Relaxed structures: NaV2O4

In NaV2O4, one Na atom in 4 was replaced by Li, Zr or Mo. All runs used one cell of 28 atoms, in which the atoms and the lattice relaxed.

NaV2O4 (P2/m), spin-polarized, relaxed in PBE (Quantum ESPRESSO):
{"group": "P2/m", "cell": {"a": 4.976, "b": 2.949, "c": 5.927, "beta": 106.9}, "sites": [["Na", "1f", 0, 0.5, 0.5], ["O", "2m", 0.2668, 0, 0.8111], ["O", "2n", 0.2272, 0.5, 0.1826], ["V", "1a", 0, 0, 0], ["V", "1e", 0.5, 0.5, 0]]}

Li substituting for Na in NaV2O4 (P2/m), 1 in 4, spin-polarized, relaxed in PBE (Quantum ESPRESSO):
28
Lattice="3.288 0 5.642 -4.9999 5.8183 -0.0032 -4.9999 -5.8183 -0.0032" pbc="T T T"
V -2.605 1.451 0.148
O -6.719 -2.914 1.003
O -4.247 -1.452 1.023
O -6.715 -0.007 1
O -1.719 -0.003 1.006
O -6.715 2.909 1
O -4.247 4.354 1.023
O -4.237 1.451 1.105
O -4.215 -4.367 1.166
Na -6.061 -1.614 2.777
Na -1.061 -1.303 2.78
Na -5.815 1.451 2.774
Li -4.187 -4.367 3.151
O -0.118 -2.918 4.514
O -5.118 0.002 4.511
O -0.07 0.065 4.497
O -0.07 2.837 4.497
O -2.624 -4.367 4.569
O -2.566 -1.465 4.633
O -2.64 1.451 4.63
O -2.566 4.367 4.633
V -1.721 -5.781 5.638
V -1.721 -2.953 5.638
V -4.32 -1.474 5.586
V 0.68 -1.442 5.589
V -1.72 0.027 5.58
V -4.321 1.451 5.631
V -1.72 2.875 5.58
